Relaxed structures: MgSc2CSb

In MgSc2CSb, one C atom in 6 was replaced by B, Si or Cl. All runs used one cell of 30 atoms, in which the atoms and the lattice relaxed.

MgSc2CSb (P2/m), relaxed in r2SCAN (VASP):
{"group": "P2/m", "cell": {"a": 4.34, "b": 4.568, "c": 4.561, "beta": 90.04}, "sites": [["C", "1d", 0.5, 0, 0], ["Mg", "1a", 0, 0, 0], ["Sb", "1f", 0, 0.5, 0.5], ["Sc", "1e", 0.5, 0.5, 0], ["Sc", "1g", 0.5, 0, 0.5]]}

MgSc2CSb (P2/m), relaxed in PBEsol (VASP):
{"group": "P2/m", "cell": {"a": 4.318, "b": 4.524, "c": 4.518, "beta": 90.03}, "sites": [["C", "1d", 0.5, 0, 0], ["Mg", "1a", 0, 0, 0], ["Sb", "1f", 0, 0.5, 0.5], ["Sc", "1e", 0.5, 0.5, 0], ["Sc", "1g", 0.5, 0, 0.5]]}

B substituting for C in MgSc2CSb (P2/m), 1 in 6, relaxed in r2SCAN (VASP):
{"group": "C2/m", "cell": {"a": 12.648, "b": 9.168, "c": 9.847, "beta": 105.81}, "sites": [["B", "2c", 0, 0, 0.5], ["C", "2d", 0, 0.5, 0.5], ["C", "4i", 0.1652, 0.5, 0.1656], ["C", "4i", 0.167, 0, 0.1655], ["Mg", "4i", 0.0838, 0.5, 0.3338], ["Mg", "4i", 0.0855, 0, 0.3318], ["Mg", "4i", 0.2492, 0.5, 0.9998], ["Sb", "4f", 0.25, 0.25, 0.5], ["Sb", "8j", 0.0836, 0.2503, 0.8338], ["Sc", "2a", 0, 0, 0], ["Sc", "2b", 0, 0.5, 0], ["Sc", "4h", 0, 0.2526, 0.5], ["Sc", "4i", 0.1664, 0.5, 0.6675], ["Sc", "4i", 0.1686, 0, 0.6689], ["Sc", "8j", 0.1666, 0.2503, 0.1655]]}

B substituting for C in MgSc2CSb (P2/m), 1 in 6, relaxed in PBEsol (VASP):
{"group": "C2/m", "cell": {"a": 12.553, "b": 9.08, "c": 9.786, "beta": 106.02}, "sites": [["B", "2c", 0, 0, 0.5], ["C", "2d", 0, 0.5, 0.5], ["C", "4i", 0.1651, 0.5, 0.1655], ["C", "4i", 0.1671, 0, 0.1655], ["Mg", "4i", 0.0837, 0.5, 0.3336], ["Mg", "4i", 0.0854, 0, 0.3317], ["Mg", "4i", 0.2491, 0.5, 0.9998], ["Sb", "4f", 0.25, 0.25, 0.5], ["Sb", "8j", 0.0834, 0.2501, 0.8336], ["Sc", "2a", 0, 0, 0], ["Sc", "2b", 0, 0.5, 0], ["Sc", "4h", 0, 0.2531, 0.5], ["Sc", "4i", 0.1664, 0.5, 0.6675], ["Sc", "4i", 0.169, 0, 0.6692], ["Sc", "8j", 0.1665, 0.2502, 0.1656]]}

Si substituting for C in MgSc2CSb (P2/m), 1 in 6, relaxed in r2SCAN (VASP):
{"group": "C2/m", "cell": {"a": 12.798, "b": 9.302, "c": 9.95, "beta": 105.7}, "sites": [["C", "2d", 0, 0.5, 0.5], ["C", "4i", 0.1618, 0.5, 0.1629], ["C", "4i", 0.1691, 0, 0.1604], ["Mg", "4i", 0.0818, 0.5, 0.3309], ["Mg", "4i", 0.0927, 0, 0.3212], ["Mg", "4i", 0.2456, 0.5, 0.9983], ["Sb", "4f", 0.25, 0.25, 0.5], ["Sb", "8j", 0.0839, 0.2505, 0.8334], ["Sc", "2a", 0, 0, 0], ["Sc", "2b", 0, 0.5, 0], ["Sc", "4h", 0, 0.2664, 0.5], ["Sc", "4i", 0.1666, 0.5, 0.6701], ["Sc", "4i", 0.1796, 0, 0.6797], ["Sc", "8j", 0.1656, 0.2498, 0.1609], ["Si", "2c", 0, 0, 0.5]]}

Si substituting for C in MgSc2CSb (P2/m), 1 in 6, relaxed in PBEsol (VASP):
{"group": "C2/m", "cell": {"a": 12.702, "b": 9.21, "c": 9.893, "beta": 105.95}, "sites": [["C", "2d", 0, 0.5, 0.5], ["C", "4i", 0.1616, 0.5, 0.1627], ["C", "4i", 0.1693, 0, 0.16], ["Mg", "4i", 0.0818, 0.5, 0.331], ["Mg", "4i", 0.0924, 0, 0.3207], ["Mg", "4i", 0.2457, 0.5, 0.9988], ["Sb", "4f", 0.25, 0.25, 0.5], ["Sb", "8j", 0.0836, 0.2499, 0.8329], ["Sc", "2a", 0, 0, 0], ["Sc", "2b", 0, 0.5, 0], ["Sc", "4h", 0, 0.2667, 0.5], ["Sc", "4i", 0.1665, 0.5, 0.6702], ["Sc", "4i", 0.18, 0, 0.6799], ["Sc", "8j", 0.1655, 0.2497, 0.161], ["Si", "2c", 0, 0, 0.5]]}

Cl substituting for C in MgSc2CSb (P2/m), 1 in 6, relaxed in r2SCAN (VASP):
{"group": "C2/m", "cell": {"a": 12.78, "b": 9.252, "c": 9.899, "beta": 105.81}, "sites": [["C", "2d", 0, 0.5, 0.5], ["C", "4i", 0.1624, 0.5, 0.1629], ["C", "4i", 0.1706, 0, 0.1591], ["Cl", "2c", 0, 0, 0.5], ["Mg", "4i", 0.0789, 0.5, 0.3282], ["Mg", "4i", 0.0933, 0, 0.3178], ["Mg", "4i", 0.2458, 0.5, 0.9996], ["Sb", "4f", 0.25, 0.25, 0.5], ["Sb", "8j", 0.0815, 0.2465, 0.8281], ["Sc", "2a", 0, 0, 0], ["Sc", "2b", 0, 0.5, 0], ["Sc", "4h", 0, 0.2681, 0.5], ["Sc", "4i", 0.167, 0.5, 0.6678], ["Sc", "4i", 0.1833, 0, 0.6758], ["Sc", "8j", 0.1647, 0.2489, 0.1591]]}

Cl substituting for C in MgSc2CSb (P2/m), 1 in 6, relaxed in PBEsol (VASP):
{"group": "C2/m", "cell": {"a": 12.682, "b": 9.155, "c": 9.845, "beta": 106.1}, "sites": [["C", "2d", 0, 0.5, 0.5], ["C", "4i", 0.1626, 0.5, 0.1633], ["C", "4i", 0.1707, 0, 0.1593], ["Cl", "2c", 0, 0, 0.5], ["Mg", "4i", 0.0799, 0.5, 0.3295], ["Mg", "4i", 0.0933, 0, 0.3185], ["Mg", "4i", 0.246, 0.5, 0.9999], ["Sb", "4f", 0.25, 0.25, 0.5], ["Sb", "8j", 0.0819, 0.2469, 0.8289], ["Sc", "2a", 0, 0, 0], ["Sc", "2b", 0, 0.5, 0], ["Sc", "4h", 0, 0.2666, 0.5], ["Sc", "4i", 0.1663, 0.5, 0.6685], ["Sc", "4i", 0.1817, 0, 0.6759], ["Sc", "8j", 0.165, 0.2491, 0.1599]]}
